Relaxed structures: BaLa2PdO5

In BaLa2PdO5, one Pd atom in 4 was replaced by Fe or In. All runs used one cell of 36 atoms, in which the atoms and the lattice relaxed.

BaLa2PdO5 (P4/mbm), relaxed in r2SCAN+rVV10:
{"group": "P4/mbm", "cell": {"a": 6.857, "c": 5.916}, "sites": [["Ba", "2a", 0, 0, 0], ["La", "4h", 0.1739, 0.6739, 0.5], ["O", "2b", 0, 0, 0.5], ["O", "8k", 0.1426, 0.3574, 0.2442], ["Pd", "2d", 0, 0.5, 0]]}

Fe substituting for Pd in BaLa2PdO5 (P4/mbm), 1 in 4, spin-polarized, relaxed in HSE06:
{"group": "Immm", "cell": {"a": 9.709, "b": 9.723, "c": 11.846}, "sites": [["Ba", "8n", 0.2468, 0.252, 0.5], ["Fe", "2d", 0, 0.5, 0], ["La", "8l", 0, 0.1752, 0.2489], ["La", "8m", 0.1748, 0.5, 0.2495], ["O", "8k", 0.25, 0.25, 0.25], ["O", "8l", 0, 0.3587, 0.3777], ["O", "8l", 0, 0.3614, 0.1213], ["O", "8m", 0.1413, 0, 0.1223], ["O", "8m", 0.1416, 0, 0.3778], ["Pd", "2a", 0, 0, 0], ["Pd", "2b", 0, 0.5, 0.5], ["Pd", "2c", 0, 0, 0.5]]}

Fe substituting for Pd in BaLa2PdO5 (P4/mbm), 1 in 4, spin-polarized, relaxed in PBEsol:
{"group": "Immm", "cell": {"a": 9.65, "b": 9.657, "c": 11.742}, "sites": [["Ba", "8n", 0.249, 0.2472, 0.5], ["Fe", "2a", 0, 0, 0], ["La", "8l", 0, 0.174, 0.2494], ["La", "8m", 0.1741, 0.5, 0.251], ["O", "8k", 0.25, 0.25, 0.25], ["O", "8l", 0, 0.3574, 0.3779], ["O", "8l", 0, 0.3575, 0.1222], ["O", "8m", 0.1387, 0, 0.1202], ["O", "8m", 0.1429, 0, 0.3778], ["Pd", "2b", 0, 0.5, 0.5], ["Pd", "2c", 0, 0, 0.5], ["Pd", "2d", 0, 0.5, 0]]}

Fe substituting for Pd in BaLa2PdO5 (P4/mbm), 1 in 4, spin-polarized, relaxed in r2SCAN:
{"group": "Immm", "cell": {"a": 9.741, "b": 9.744, "c": 11.864}, "sites": [["Ba", "8n", 0.2484, 0.2469, 0.5], ["Fe", "2a", 0, 0, 0], ["La", "8l", 0, 0.1744, 0.2494], ["La", "8m", 0.1748, 0.5, 0.2513], ["O", "8k", 0.25, 0.25, 0.25], ["O", "8l", 0, 0.358, 0.3778], ["O", "8l", 0, 0.3581, 0.1224], ["O", "8m", 0.1385, 0, 0.1204], ["O", "8m", 0.1422, 0, 0.3776], ["Pd", "2b", 0, 0.5, 0.5], ["Pd", "2c", 0, 0, 0.5], ["Pd", "2d", 0, 0.5, 0]]}

Fe substituting for Pd in BaLa2PdO5 (P4/mbm), 1 in 4, spin-polarized, relaxed in r2SCAN+rVV10:
{"group": "Immm", "cell": {"a": 9.698, "b": 9.704, "c": 11.819}, "sites": [["Ba", "8n", 0.2486, 0.247, 0.5], ["Fe", "2a", 0, 0, 0], ["La", "8l", 0, 0.1737, 0.2495], ["La", "8m", 0.174, 0.5, 0.2513], ["O", "8k", 0.25, 0.25, 0.25], ["O", "8l", 0, 0.3573, 0.3781], ["O", "8l", 0, 0.3574, 0.1222], ["O", "8m", 0.139, 0, 0.1202], ["O", "8m", 0.1429, 0, 0.3779], ["Pd", "2b", 0, 0.5, 0.5], ["Pd", "2c", 0, 0, 0.5], ["Pd", "2d", 0, 0.5, 0]]}

In substituting for Pd in BaLa2PdO5 (P4/mbm), 1 in 4, spin-polarized, relaxed in HSE06:
{"group": "Immm", "cell": {"a": 9.611, "b": 9.843, "c": 12.088}, "sites": [["Ba", "8n", 0.2334, 0.2618, 0.5], ["In", "2d", 0, 0.5, 0], ["La", "8l", 0, 0.1745, 0.2484], ["La", "8m", 0.1752, 0.5, 0.2537], ["O", "8k", 0.25, 0.25, 0.25], ["O", "8l", 0, 0.3526, 0.3693], ["O", "8l", 0, 0.359, 0.1236], ["O", "8m", 0.1437, 0, 0.1199], ["O", "8m", 0.1445, 0, 0.3794], ["Pd", "2a", 0, 0, 0], ["Pd", "2b", 0, 0.5, 0.5], ["Pd", "2c", 0, 0, 0.5]]}

In substituting for Pd in BaLa2PdO5 (P4/mbm), 1 in 4, spin-polarized, relaxed in PBEsol:
{"group": "Immm", "cell": {"a": 9.613, "b": 9.733, "c": 11.93}, "sites": [["Ba", "8n", 0.2406, 0.2595, 0.5], ["In", "2d", 0, 0.5, 0], ["La", "8l", 0, 0.1726, 0.2513], ["La", "8m", 0.1748, 0.5, 0.2526], ["O", "8k", 0.25, 0.25, 0.25], ["O", "8l", 0, 0.3552, 0.1282], ["O", "8l", 0, 0.3556, 0.376], ["O", "8m", 0.1433, 0, 0.121], ["O", "8m", 0.1445, 0, 0.3793], ["Pd", "2a", 0, 0, 0], ["Pd", "2b", 0, 0.5, 0.5], ["Pd", "2c", 0, 0, 0.5]]}

In substituting for Pd in BaLa2PdO5 (P4/mbm), 1 in 4, spin-polarized, relaxed in r2SCAN:
{"group": "Immm", "cell": {"a": 9.637, "b": 9.859, "c": 12.112}, "sites": [["Ba", "8n", 0.2348, 0.2611, 0.5], ["In", "2d", 0, 0.5, 0], ["La", "8l", 0, 0.174, 0.2487], ["La", "8m", 0.1747, 0.5, 0.254], ["O", "8k", 0.25, 0.25, 0.25], ["O", "8l", 0, 0.3523, 0.3697], ["O", "8l", 0, 0.3581, 0.1234], ["O", "8m", 0.1443, 0, 0.1198], ["O", "8m", 0.1456, 0, 0.3798], ["Pd", "2a", 0, 0, 0], ["Pd", "2b", 0, 0.5, 0.5], ["Pd", "2c", 0, 0, 0.5]]}

In substituting for Pd in BaLa2PdO5 (P4/mbm), 1 in 4, spin-polarized, relaxed in r2SCAN+rVV10:
{"group": "Immm", "cell": {"a": 9.596, "b": 9.812, "c": 12.064}, "sites": [["Ba", "8n", 0.2357, 0.2606, 0.5], ["In", "2d", 0, 0.5, 0], ["La", "8l", 0, 0.173, 0.249], ["La", "8m", 0.1738, 0.5, 0.2542], ["O", "8k", 0.25, 0.25, 0.25], ["O", "8l", 0, 0.3517, 0.3701], ["O", "8l", 0, 0.3573, 0.1233], ["O", "8m", 0.1449, 0, 0.1196], ["O", "8m", 0.1465, 0, 0.3802], ["Pd", "2a", 0, 0, 0], ["Pd", "2b", 0, 0.5, 0.5], ["Pd", "2c", 0, 0, 0.5]]}
